Relaxed structures: CsSr2Nb3O10

One point defect at a time was put into CsSr2Nb3O10: O vacancy (5-fold site); Sr vacancy. The perfect cell has 32 atoms. Its lattice was held, and the atoms relaxed.

CsSr2Nb3O10 (P4/mmm), relaxed in r2SCAN+D3(BJ):
{"group": "P4/mmm", "cell": {"a": 3.935, "c": 15.306}, "sites": [["Cs", "1a", 0, 0, 0], ["Nb", "1d", 0.5, 0.5, 0.5], ["Nb", "2h", 0.5, 0.5, 0.2169], ["O", "2e", 0, 0.5, 0.5], ["O", "2h", 0.5, 0.5, 0.102], ["O", "2h", 0.5, 0.5, 0.3729], ["O", "4i", 0, 0.5, 0.2436], ["Sr", "2g", 0, 0, 0.3559]]}

A neutral O vacancy (5-fold site) in CsSr2Nb3O10 (P4/mmm), 32-atom cell, spin-polarized, relaxed in r2SCAN:
31
Lattice="-3.9438 3.9438 0 -3.9438 -3.9438 0 0 -3.9438 15.4132" pbc="T T T"
O -5.916 -1.972 1.51
Nb -5.916 -1.972 3.292
O -3.926 -1.972 3.656
O -5.916 0.018 3.656
O -1.972 -0.018 3.656
O -3.962 1.972 3.656
Nb -1.972 -1.972 3.814
Sr -3.944 -3.944 5.584
Sr -3.944 0 5.584
O -5.916 -1.972 5.679
O -1.972 -1.972 5.676
O -1.972 -3.926 7.634
O -3.926 -1.972 7.634
O -0.018 -1.972 7.634
O -1.972 -0.018 7.634
Nb -5.916 -1.972 7.678
Nb -1.972 -1.972 7.843
O -5.916 -1.972 9.64
O -1.972 -1.972 9.718
Sr -3.944 -3.944 9.993
Sr -3.944 0 9.993
O -3.941 -5.916 11.687
O -5.916 -3.941 11.687
O -1.972 -3.946 11.687
O -3.946 -1.972 11.687
Nb -5.916 -1.972 12.099
Nb -1.972 -1.972 12.106
O -5.916 -1.972 13.897
O -1.972 -1.972 13.878
Cs -3.944 -3.944 15.274
Cs -3.944 0 15.274

A neutral O vacancy (5-fold site) in CsSr2Nb3O10 (P4/mmm), 32-atom cell, spin-polarized, relaxed in PBEsol:
31
Lattice="-3.9315 3.9315 0 -3.9315 -3.9315 0 0 -3.9315 15.2989" pbc="T T T"
O -5.897 -1.966 1.495
Nb -5.897 -1.966 3.276
O -3.913 -1.966 3.642
O -5.897 0.018 3.642
O -1.966 -0.018 3.642
O -3.95 1.966 3.642
Nb -1.966 -1.966 3.796
Sr -3.932 -3.932 5.548
Sr -3.932 0 5.548
O -5.897 -1.966 5.632
O -1.966 -1.966 5.648
O -1.966 -3.913 7.575
Nb -5.897 -1.966 7.625
O -3.913 -1.966 7.575
O -0.019 -1.966 7.575
O -1.966 -0.019 7.575
Nb -1.966 -1.966 7.795
O -5.897 -1.966 9.579
O -1.966 -1.966 9.664
Sr -3.932 -3.932 9.943
Sr -3.932 0 9.943
O -3.929 -5.897 11.595
O -5.897 -3.929 11.595
O -1.966 -3.934 11.595
O -3.934 -1.966 11.595
Nb -5.897 -1.966 12
Nb -1.966 -1.966 12.009
O -5.897 -1.966 13.805
O -1.966 -1.966 13.787
Cs -3.932 -3.932 15.084
Cs -3.932 0 15.084

A neutral O vacancy (5-fold site) in CsSr2Nb3O10 (P4/mmm), 32-atom cell, spin-polarized, relaxed in r2SCAN+D3(BJ):
31
Lattice="-3.9352 3.9352 0 -3.9352 -3.9352 0 0 -3.9352 15.3057" pbc="T T T"
O -5.903 -1.968 1.472
Nb -5.903 -1.968 3.254
O -3.917 -1.968 3.611
O -5.903 0.018 3.611
O -1.968 -0.018 3.611
O -3.953 1.968 3.611
Nb -1.968 -1.968 3.767
Sr -3.935 -3.935 5.537
Sr -3.935 0 5.537
O -5.903 -1.968 5.625
O -1.968 -1.968 5.629
Nb -5.903 -1.968 7.623
O -3.918 -1.968 7.581
O -5.903 0.017 7.581
O -1.968 -0.017 7.581
O -3.952 1.968 7.581
Nb -1.968 -1.968 7.785
O -5.903 -1.968 9.584
O -1.968 -1.968 9.66
Sr -3.935 -3.935 9.918
Sr -3.935 0 9.918
O -3.932 -5.903 11.615
O -5.903 -3.932 11.615
O -1.968 -3.938 11.615
O -3.938 -1.968 11.615
Nb -5.903 -1.968 12.028
Nb -1.968 -1.968 12.033
O -5.903 -1.968 13.825
O -1.968 -1.968 13.802
Cs -3.935 -3.935 15.198
Cs -3.935 0 15.198

A neutral Sr vacancy in CsSr2Nb3O10 (P4/mmm), 32-atom cell, spin-polarized, relaxed in r2SCAN:
{"group": "I4mm", "cell": {"a": 5.577, "c": 30.826}, "sites": [["Cs", "2a", 0, 0, 0.0004], ["Cs", "2a", 0, 0, 0.5015], ["Nb", "4b", 0, 0.5, 0.109], ["Nb", "4b", 0, 0.5, 0.247], ["Nb", "4b", 0, 0.5, 0.39], ["O", "4b", 0, 0.5, 0.0519], ["O", "4b", 0, 0.5, 0.1874], ["O", "4b", 0, 0.5, 0.3153], ["O", "4b", 0, 0.5, 0.4474], ["O", "8c", 0.2422, 0.2422, 0.6205], ["O", "8c", 0.2451, 0.2451, 0.7543], ["O", "8c", 0.2499, 0.2499, 0.3773], ["Sr", "2a", 0, 0, 0.3192], ["Sr", "2a", 0, 0, 0.6771], ["Sr", "2a", 0, 0, 0.8196]]}

A neutral Sr vacancy in CsSr2Nb3O10 (P4/mmm), 32-atom cell, spin-polarized, relaxed in PBEsol (doubtful):
{"group": "I4mm", "cell": {"a": 5.56, "c": 30.598}, "sites": [["Cs", "2a", 0, 0, 0.001], ["Cs", "2a", 0, 0, 0.5028], ["Nb", "4b", 0, 0.5, 0.1102], ["Nb", "4b", 0, 0.5, 0.2476], ["Nb", "4b", 0, 0.5, 0.3897], ["O", "4b", 0, 0.5, 0.0522], ["O", "4b", 0, 0.5, 0.1866], ["O", "4b", 0, 0.5, 0.3145], ["O", "4b", 0, 0.5, 0.4475], ["O", "8c", 0.2427, 0.2427, 0.6212], ["O", "8c", 0.2451, 0.2451, 0.7531], ["O", "8c", 0.2498, 0.2498, 0.3769], ["Sr", "2a", 0, 0, 0.3194], ["Sr", "2a", 0, 0, 0.6776], ["Sr", "2a", 0, 0, 0.8196]]}

A neutral Sr vacancy in CsSr2Nb3O10 (P4/mmm), 32-atom cell, spin-polarized, relaxed in r2SCAN+D3(BJ):
{"group": "I4mm", "cell": {"a": 5.565, "c": 30.611}, "sites": [["Cs", "2a", 0, 0, 0.0004], ["Cs", "2a", 0, 0, 0.5014], ["Nb", "4b", 0, 0.5, 0.1087], ["Nb", "4b", 0, 0.5, 0.247], ["Nb", "4b", 0, 0.5, 0.3905], ["O", "4b", 0, 0.5, 0.0511], ["O", "4b", 0, 0.5, 0.187], ["O", "4b", 0, 0.5, 0.3154], ["O", "4b", 0, 0.5, 0.4482], ["O", "8c", 0.2422, 0.2422, 0.6203], ["O", "8c", 0.245, 0.245, 0.7542], ["O", "8c", 0.2499, 0.2499, 0.3776], ["Sr", "2a", 0, 0, 0.3193], ["Sr", "2a", 0, 0, 0.6772], ["Sr", "2a", 0, 0, 0.8198]]}
